Computed properties of LaTi2PdIr (I4mm)

LaTi2PdIr was built from LaTi2Rh2 (I4/mmm) by replacing 50% of the Rh by Pd in an ordered pattern, then replacing Rh by Ir.

Our DFT code relaxed the cell in r2SCAN, with our DFT code's soft PAW datasets, plane waves to 500 eV, Gaussian smearing of 0.1 eV. A copy was also relaxed with the hybrid HSE06 (our DFT code), PBEsol (our DFT code) and the machine-learned potential MACE-MPA-0.

Computing times, on virtual CPUs of a shared AMD EPYC server
Method | k-points | One run
r2SCAN (our DFT code) | 8×8×8 | 53 s on 1 CPU
PBEsol (our DFT code) | 8×8×8 | 51 s on 1 CPU
r2SCAN (our DFT code, second run) | 8×8×8 | 34 s on 1 CPU
MS-B86bl (VASP) | 8×8×8 | not given
HSE06 (our DFT code) | 7×7×7 | 44 s on 4 CPUs
MACE-MPA-0 | n/a | under 1 s on 1 CPU
One run is the wall time to compute the 5-atom cell from scratch, at fixed geometry with those k-points, plus any analysis of its bands, orbitals and charges, which differs between methods.

HSE06 tends to make a metal's bands too wide and its moments too large, so a GGA is often nearer to measurement. The density of states is a broadened average over interpolated bands, and can be 20% or more from the value at the Fermi level itself.

Formation energy (eV/atom): r2SCAN gives −0.692, HSE06 gives −0.725, PBEsol gives −0.608, MACE-MPA-0 gives −0.635
Volume per atom (Å³): r2SCAN gives 20.43, HSE06 gives 20.32, PBEsol gives 19.84, MACE-MPA-0 gives 20.75
Bulk modulus (GPa): HSE06 gives 121, PBEsol gives 126, MACE-MPA-0 gives 104
Density of states at E_F (states/eV per atom): r2SCAN gives 0.77, HSE06 gives 0.61, PBEsol gives 0.78
Shear modulus (GPa): PBEsol gives 36, MACE-MPA-0 gives 16
Debye temperature from elasticity (K): PBEsol gives 248, MACE-MPA-0 gives 170
Highest phonon at Γ (cm⁻¹): r2SCAN gives 273, HSE06 gives 276, PBEsol gives 278, MACE-MPA-0 gives 236

It has no band gap in r2SCAN, and the states at the Fermi level are mainly Ti d and La d. It has none in HSE06 either.

At 0 K, r2SCAN finds no imaginary vibration at the zone centre.

Tetragonal, I4mm (No. 107), with a = 4.373 Å, c = 10.685 Å
Ti 4b (0, 1/2, 0.2458)
Pd 2a (0, 0, 0.3778)
Ir 2a (0, 0, 0.6301)
La 2a (0, 0, 0.0005)